Relaxed structures: BaPtP

In BaPtP, one P atom in 8 was replaced by S, Se or Te. All runs used one cell of 24 atoms, in which the atoms and the lattice relaxed.

BaPtP (P213), relaxed in PBE (VASP):
{"group": "P2_13", "cell": {"a": 6.596}, "sites": [["Ba", "4a", 0.1404, 0.1404, 0.1404], ["P", "4a", 0.0833, 0.5833, 0.9167], ["Pt", "4a", 0.1508, 0.3492, 0.6508]]}

S substituting for P in BaPtP (P213), 1 in 8, relaxed in PBE (VASP):
{"group": "R3", "cell": {"a": 9.351, "c": 22.83}, "sites": [["Ba", "3a", 0, 0, 0.4303], ["Ba", "3a", 0, 0, 0.9247], ["Ba", "9b", 0.0216, 0.2617, 0.1902], ["Ba", "9b", 0.0227, 0.2599, 0.6918], ["P", "3a", 0, 0, 0.2906], ["P", "9b", 0.0562, 0.6091, 0.2379], ["P", "9b", 0.0568, 0.6077, 0.7346], ["Pt", "3a", 0, 0, 0.0738], ["Pt", "3a", 0, 0, 0.5771], ["Pt", "9b", 0.0861, 0.702, 0.4756], ["Pt", "9b", 0.102, 0.701, 0.9746], ["S", "3a", 0, 0, 0.7892]]}

Se substituting for P in BaPtP (P213), 1 in 8, relaxed in PBE (VASP):
{"group": "R3", "cell": {"a": 9.389, "c": 22.977}, "sites": [["Ba", "3a", 0, 0, 0.4297], ["Ba", "3a", 0, 0, 0.9269], ["Ba", "9b", 0.019, 0.2621, 0.1901], ["Ba", "9b", 0.0236, 0.2621, 0.6906], ["P", "3a", 0, 0, 0.29], ["P", "9b", 0.056, 0.7806, 0.5723], ["P", "9b", 0.058, 0.6069, 0.7335], ["Pt", "3a", 0, 0, 0.0732], ["Pt", "3a", 0, 0, 0.5781], ["Pt", "9b", 0.074, 0.7034, 0.4765], ["Pt", "9b", 0.1028, 0.7008, 0.9746], ["Se", "3a", 0, 0, 0.7896]]}

Te substituting for P in BaPtP (P213), 1 in 8, relaxed in PBE (VASP):
{"group": "R3", "cell": {"a": 9.425, "c": 23.197}, "sites": [["Ba", "3a", 0, 0, 0.068], ["Ba", "3a", 0, 0, 0.5713], ["Ba", "9b", 0.0886, 0.4046, 0.4765], ["Ba", "9b", 0.0909, 0.3998, 0.9788], ["P", "3a", 0, 0, 0.7103], ["P", "9b", 0.1132, 0.7203, 0.0939], ["P", "9b", 0.1179, 0.726, 0.6003], ["Pt", "3a", 0, 0, 0.4217], ["Pt", "3a", 0, 0, 0.9268], ["Pt", "9b", 0.03, 0.6298, 0.8561], ["Pt", "9b", 0.0333, 0.7691, 0.6918], ["Te", "3a", 0, 0, 0.2097]]}
